Tetragonal Cu4Rh2TiAl5 from first principles

This crystal was built from Ru2RhAl3 (P4/mmm) by replacing Ru by Cu, then replacing 16.7% of the Al by Ti in an ordered pattern.

Structure relaxed by r2SCAN in the program VASP. Relaxed separately: the machine-learned potential MACE-MPA-0.

Computing times, on virtual CPUs of a shared Intel Xeon server
Method | k-points | One run
r2SCAN (VASP) | 8×8×8 | 2.9 min on 8 CPUs
MACE-MPA-0 | n/a | under 1 s on 1 CPU
One run is the wall time to compute the 12-atom cell from scratch, at fixed geometry with those k-points, plus any analysis of its bands, orbitals and charges, which differs between methods.

The density of states is a broadened average over interpolated bands, and can be 20% or more from the value at the Fermi level itself.

The crystal is tetragonal (I4/mmm). Its primitive cell in POSCAR format:
Cu4Rh2TiAl5
1.0
-2.9382 2.9382 0
-2.9382 -2.9382 0
2.9382 0 9.1972
Ti Al Cu Rh
1 5 4 2
Direct
0.25 0.75 0.5
0.75 0.25 0.5
0.0847 0.5847 0.1694
0.5808 0.0808 0.1616
0.4153 0.9153 0.8306
0.9192 0.4192 0.8384
0.1634 0.1634 0.3267
0.6634 0.6634 0.3267
0.3366 0.3366 0.6733
0.8366 0.8366 0.6733
0 0 0
0.5 0.5 0

Method | Formation energy (eV/atom) | Volume per atom (Å³) | Bulk modulus (GPa) | Density of states within 0.4 eV of E_F (states/eV per atom)
r2SCAN | −0.557 | 13.23 | n/a | 0.36
MACE-MPA-0 | −0.522 | 13.42 | 145 | n/a

It has no band gap in r2SCAN.

At 0 K, MACE-MPA-0 finds no imaginary vibration in a supercell of 48 atoms.